Computed properties of LaCo2BGe (I4mm)

The starting structure is a calculated one from the Open Quantum Materials Database.

r2SCAN: meta-GGA DFT (our DFT code), gave the structure
PBEsol: plane-wave DFT (our DFT code), relaxed for itself

Computing times, on virtual CPUs of a shared AMD EPYC server
Method | k-points | One run
r2SCAN (our DFT code) | 10×10×10 | 49 s on 1 CPU
PBEsol (our DFT code) | 10×10×10 | 36 s on 1 CPU
MS2 (GPAW) | 10×10×10 | not given
r2SCAN-L (VASP) | 10×10×10 | not given
HSE06 (our DFT code) | 8×8×8 | 53 s on 4 CPUs
PBEsol+DMFT (w2dynamics) | 14×14×14 | not given
One run is the wall time to compute the 5-atom cell from scratch, at fixed geometry with those k-points, plus any analysis of its bands, orbitals and charges, which differs between methods. DMFT's k-points and times are for primitive cells, which can have fewer atoms, and one run covers its bands and all the iterations of its loop.

The properties listed below are for a state with no moment on Co. The plasma energy is the unscreened one, from the bands' slopes on the Fermi surface, which was sampled on a fine grid of its own, and not on the k-mesh. It is not the plasmon's energy, which is shifted by transitions between bands. Among metals that have been measured, Drude fits to optical data mostly come within 10% of such values for simple and noble metals. They are up to about 40% lower for transition metals and their compounds, and lower still for strongly correlated ones. The mean over directions is a root mean square, and can be far from the value in any one direction: here the values in the basal plane and along c differ by a factor of up to 1.6. The resistivity is only the part that phonons cause in a perfect, ordered crystal, by the Boltzmann equation with harmonic phonons and no thermal expansion. In tests, half of 74 compounds measured 1.1 to 2 times r2SCAN's value, or 1.2 to 2.1 times PBEsol's, in part from their defects. A quarter measured more, carbides often several times as much, and a few about a third less than was computed. The mean over directions is the inverse of the mean conductivity, and is near a polycrystal's value.

The crystal is tetragonal, I4mm (No. 107), with a = 3.725 Å, c = 11.001 Å. Its sites are B 2a (0, 0, 0.3422); Co 4b (0, 1/2, 0.2779); Ge 2a (0, 0, 0.6548); La 2a (0, 0, 0.0009).

At 0 K, r2SCAN finds no imaginary vibration in a supercell of 320 atoms.

Method | Formation energy (eV/atom) | Volume per atom (Å³) | Resistivity from phonons at 300 K (mean over directions), in μΩ cm | Drude plasma energy (mean over directions), in eV
r2SCAN | −0.430 | 15.27 | 34.5 | 3.26
PBEsol | −0.522 | 14.78 | 27.9 | 3.44

It has no band gap in r2SCAN. It has none in HSE06 either. Dynamical mean-field theory (PBEsol+DMFT in w2dynamics; U = 7.3 eV and J = 0.88 eV on Co d; no 4f states) describes the paramagnet at 600 K. Such results depend on U and J. The paramagnet is a Fermi liquid. It has a mass enhancement of 1.2 and no large unscreened d moment.